Hexagonal Sc2Zn2SiGe from first principles

Sc2Zn2SiGe was built from EuZnSi (P63/mmc) by making a 1 + 1 superlattice of Si and Ge (0001) planes, then replacing Eu by Sc.

Structure relaxed by PBEsol in the program VASP. Relaxed separately: the machine-learned potential PET-OMat-S.

Computing times, on virtual CPUs of a shared Intel Xeon server
Method | k-points | One run
PBEsol (VASP) | 11×11×5 | 84 s on 1 CPU
PET-OMat-S | n/a | under 1 s on 1 CPU
One run is the wall time to compute the 6-atom cell from scratch, at fixed geometry with those k-points, plus any analysis of its bands, orbitals and charges, which differs between methods.

A machine-learned potential finds that this structure, once disturbed, distorts and gains at least 26 meV per atom. The density of states is a broadened average over interpolated bands, and can be 20% or more from the value at the Fermi level itself.

The crystal is hexagonal (P-6m2). Its primitive cell in JSON:
{"lattice_angstrom": [[4.1541, 0.0, 0.0], [-2.0771, 3.5976, 0.0], [0.0, 0.0, 6.5991]], "species": ["Ge", "Si", "Zn", "Zn", "Sc", "Sc"], "fractional": [[0.6667, 0.3333, 0.75], [0.3333, 0.6667, 0.25], [0.6667, 0.3333, 0.25], [0.3333, 0.6667, 0.75], [0.0, 0.0, 0.0034], [0.0, 0.0, 0.4966]]}

Property | PBEsol | PET-OMat-S
Formation energy (eV/atom) | −0.583 | −0.524
Volume per atom (Å³) | 16.44 | 17.12
Bulk modulus (GPa) | n/a | 86
Density of states at E_F (states/eV per atom) | 0.42 | n/a

It has no band gap in PBEsol, and the states at the Fermi level are mainly Sc d.

At 0 K, PET-OMat-S finds it unstable, with imaginary vibration in a supercell of 48 atoms (down to 42i cm⁻¹).